Relaxed structures: Ag2HgSnSSe3

In Ag2HgSnSSe3, every Ag atom was replaced by Li, Na, K or Au. Each began in the structure of Ag2HgSnSSe3, and the atoms and the lattice relaxed within its symmetry.

Li2HgSnSSe3 (Cm), relaxed in PBEsol (doubtful):
{"group": "Cm", "cell": {"a": 8.217, "b": 8.31, "c": 7.098, "beta": 125.23}, "sites": [["Hg", "2a", 0.0087, 0.5, 0.5195], ["Li", "4b", 0.0006, 0.2357, 0.9995], ["S", "2a", 0.3919, 0.5, 0.7653], ["Se", "2a", 0.3807, 0, 0.7883], ["Se", "4b", 0.3737, 0.2574, 0.2467], ["Sn", "2a", 0.0011, 0, 0.5127]]}

Na2HgSnSSe3 (Cm), relaxed in PBEsol:
{"group": "Cm", "cell": {"a": 8.252, "b": 8.392, "c": 7.844, "beta": 120.16}, "sites": [["Hg", "2a", 0.0051, 0.5, 0.518], ["Na", "4b", 0.0099, 0.2358, 0.0008], ["S", "2a", 0.3657, 0.5, 0.7261], ["Se", "2a", 0.3504, 0, 0.7454], ["Se", "4b", 0.3967, 0.2582, 0.2878], ["Sn", "2a", 0.4967, 0.5, 0.5116]]}

K2HgSnSSe3 (Cm), relaxed in r2SCAN:
{"group": "Cm", "cell": {"a": 8.132, "b": 8.464, "c": 7.489, "beta": 105.58}, "sites": [["Hg", "2a", 0.0171, 0.5, 0.485], ["K", "4b", 0.4166, 0.2429, 0.0406], ["S", "2a", 0.2039, 0, 0.2588], ["Se", "2a", 0.2286, 0.5, 0.2485], ["Se", "4b", 0.0792, 0.2376, 0.6866], ["Sn", "2a", 0.0276, 0, 0.4753]]}

Au2HgSnSSe3 (Cm), relaxed in PBEsol (doubtful):
{"group": "Cm", "cell": {"a": 8.461, "b": 8.391, "c": 7.166, "beta": 125.84}, "sites": [["Au", "4b", 0.4604, 0.2802, 0.0119], ["Hg", "2a", 0.057, 0.5, 0.4989], ["S", "2a", 0.1482, 0, 0.2509], ["Se", "2a", 0.1293, 0.5, 0.1912], ["Se", "4b", 0.1017, 0.2435, 0.7426], ["Sn", "2a", 0.01, 0, 0.4716]]}

Au2HgSnSSe3 (Cm), held on the lattice of Ag2HgSnSSe3, relaxed in PBEsol (doubtful):
{"group": "Cm", "cell": {"a": 8.331, "b": 8.446, "c": 7.294, "beta": 124.57}, "sites": [["Au", "4b", 0.0313, 0.2257, 0.9863], ["Hg", "2a", 0.4596, 0, 0.5048], ["S", "2a", 0.3625, 0.5, 0.7591], ["Se", "2a", 0.3714, 0, 0.8], ["Se", "4b", 0.3924, 0.2572, 0.2586], ["Sn", "2a", 0.4901, 0.5, 0.5244]]}
